Relaxed structures: W7Mo

In W7Mo, every Mo atom was replaced by Cr, Nb or Ta. Each began in the structure of W7Mo, and the atoms and the lattice relaxed within its symmetry.

W7Nb (C2/m), relaxed in PBE (GPAW):
{"group": "C2/m", "cell": {"a": 5.531, "b": 9.035, "c": 5.539, "beta": 109.48}, "sites": [["Nb", "2c", 0, 0, 0.5], ["W", "2a", 0, 0, 0], ["W", "2b", 0, 0.5, 0], ["W", "2d", 0, 0.5, 0.5], ["W", "8j", 0.2494, 0.249, 0.2491]]}

W7Ta (C2/m), relaxed in PBE (GPAW):
{"group": "C2/m", "cell": {"a": 5.536, "b": 9.038, "c": 5.541, "beta": 109.5}, "sites": [["Ta", "2c", 0, 0, 0.5], ["W", "2a", 0, 0, 0], ["W", "2b", 0, 0.5, 0], ["W", "2d", 0, 0.5, 0.5], ["W", "8j", 0.2486, 0.2485, 0.2492]]}
